Computed properties of C13H6Se12 (P-1)

This crystal was modelled from C13H6S12 (P-1) by replacing S by Se.

rVV10: plane-wave DFT (our DFT code), gave the structure
HSE06+D3(BJ): hybrid DFT (VASP), at the rVV10 geometry

Computing times, on virtual CPUs of a shared AMD EPYC server
Method | k-points | One run
rVV10 (our DFT code) | 5×4×2 | 2 min on 6 CPUs
r2SCAN+D3(BJ) (VASP) | 5×4×2 | not given
TM (VASP) | 5×4×2 | not given
HSE06+D3(BJ) (VASP) | 6×4×2 | not given
HSEsol (VASP) | 3×2×1 | not given
One run is the wall time to compute the 62-atom cell from scratch, at fixed geometry with those k-points, plus any analysis of its bands, orbitals and charges, which differs between methods. HSE06+D3(BJ) (VASP) takes its exact exchange from every second k-point along each axis.

The formation energy's elemental references include diamond-cubic C.

The crystal is triclinic (P-1). Its primitive cell in extended XYZ format, in Å:
62
Lattice="6.6031 0.1102 -0.0051 3.4416 8.8126 0.0242 2.4784 1.1484 18.2673" pbc="T T T"
H 7.357 1.43 16.955
H 5.167 8.641 1.331
H 5.025 1.323 0.157
H 7.499 8.748 18.129
H 3.305 3.599 3.391
H 9.218 6.472 14.895
H 8.422 4.611 1.632
H 4.101 5.46 16.654
H 2.235 3.168 0.518
H 10.288 6.903 17.768
H 4.239 3.649 1.866
H 8.284 6.423 16.421
C 4.072 6.724 9.597
C 8.451 3.347 8.69
C 8.95 3.54 15.18
C 3.573 6.531 3.106
C 1.156 1.484 3.723
C 11.367 8.587 14.563
C 9.306 5.578 11.656
C 3.217 4.493 6.631
C 9.425 7.316 9.484
C 3.098 2.756 8.802
C 4.182 8.349 7.336
C 8.341 1.722 10.951
C 7.682 3.96 15.027
C 4.841 6.111 3.259
C 8.954 4.874 12.749
C 3.569 5.197 5.537
C 2.405 0.996 3.875
C 10.118 9.075 14.411
C 4.56 9.055 6.254
C 7.964 1.016 12.033
C 3.368 3.208 2.37
C 9.155 6.863 15.916
C 7.62 2.421 17.339
C 4.903 7.651 0.948
C 2.117 3.446 1.572
C 10.406 6.625 16.714
Se 8.048 6.687 10.667
Se 4.475 3.385 7.619
Se 5.427 7.245 8.34
Se 7.096 2.826 9.946
Se 6.542 1.513 5.218
Se 5.981 8.559 13.068
Se 3.589 3.624 13.731
Se 8.934 6.447 4.555
Se 8.985 8.532 8.064
Se 3.538 1.539 10.223
Se 4.482 5.389 10.909
Se 8.041 4.682 7.377
Se 7.124 4.782 13.389
Se 5.4 5.289 4.897
Se 6.379 9.09 5.603
Se 6.144 0.981 12.683
Se 3.802 1.262 2.587
Se 8.721 8.809 15.699
Se 9.509 2.833 16.89
Se 3.014 7.239 1.396
Se 7.093 2.506 2.162
Se 5.43 7.565 16.125
Se 6.448 3.79 16.497
Se 6.075 6.282 1.789

In rVV10 it is unstable against its elements.

Property | Method and value
Band gap (eV) | rVV10 gives 0.25, HSE06+D3(BJ) gives 1.15
Formation energy (eV/atom) | rVV10 gives 0.379
Volume per atom (Å³) | rVV10 gives 17.03